Cubic Cr4Ir7Sn6 from first principles

The starting structure is that of Mn4Ir7Ge6 (Im-3m), with Mn replaced by Cr, and Ge replaced by Sn.

Method
VASP relaxed the atoms and the lattice in PBE, with PBE PAW potentials (Cr_pv, Sn_d, Ir), a 520 eV cutoff, Gaussian smearing of 0.1 eV and 5×5×5 k-points along the computed cell's own vectors. The spins are collinear and spin–orbit coupling is left out, so no moment has an orbital part. An atom's moment is the part within a sphere round it, so the atoms' moments needn't add up to the cell's. In a test, such moments on V to Ni lay typically 0.2 to 0.4 μB from measured ordered moments. In a test, a search of spin orders like the one below ended with antiparallel spins for three in four known antiferromagnets, and with parallel ones for seven in eight ferromagnets.

Computing times, on virtual CPUs of a shared server
Method | k-points | Work | Runs | Total CPU time
PBE (VASP) | 5×5×5 | 1 cell of 17 atoms, relaxed | 4 | 92 min
A total includes any relaxation, mostly from another method's geometry, and further runs for band edges, spin states, other properties or references, whose cells and meshes can differ.

A machine-learned potential finds that the relaxed structure, once disturbed, distorts and gains about 44 meV per atom or more. The PBE formation energy is against the pure elements, each relaxed by the same method, and has no fitted corrections. In a test on known compounds, such values lay typically 0.05 eV per atom from measured enthalpies, and over 0.18 in one case of ten.

Structure
The crystal is cubic (Im-3m). Its 17-atom cell in fractional coordinates:
a, b, c = 7.331, 7.331, 7.331 Å; α, β, γ = 109.47°, 109.47°, 109.47°
Cr 0.5 0.5 0.5
Cr 0 0 0.5
Cr 0.5 0 0
Cr 0 0.5 0
Sn 0.3052 0 0.3052
Sn 0.6948 0 0.6948
Sn 0 0.6948 0.6948
Sn 0 0.3052 0.3052
Sn 0.6948 0.6948 0
Sn 0.3052 0.3052 0
Ir 0.25 0.75 0.5
Ir 0.75 0.5 0.25
Ir 0.5 0.75 0.25
Ir 0.5 0.25 0.75
Ir 0.75 0.25 0.5
Ir 0 0 0
Ir 0.25 0.5 0.75

Spin moments in μB, in the same order of atoms:
PBE: 3.37 3.37 3.37 3.37 −0.08 −0.08 −0.08 −0.08 −0.08 −0.08 0.01 0.01 0.01 0.01 0.01 0.05 0.01

Results
Net spin moment of the 17-atom cell: PBE gives 14.01 μB
Formation energy: PBE gives 0.071 eV/atom
Volume: PBE gives 17.84 Å³ per atom

In PBE the state given has parallel spins, and no gap or one of under 0.1 eV. Its spins started with sizes of 3 μB on Cr. The crystal was first relaxed from a start with parallel spins, and two other patterns of signs were then tried at that geometry. The first state is the one given. The nearest other had antiparallel spins that don't cancel, with a net moment of 7.11 μB for this cell, and lay 70 meV per atom of Cr above it. An order that wasn't tried may lie lower. The relaxation kept the symmetry of the atoms and their starting spins. Any distortions of under 0.02 Å were then averaged out.

As the formation energy is positive, the crystal is unstable against its elements in this method.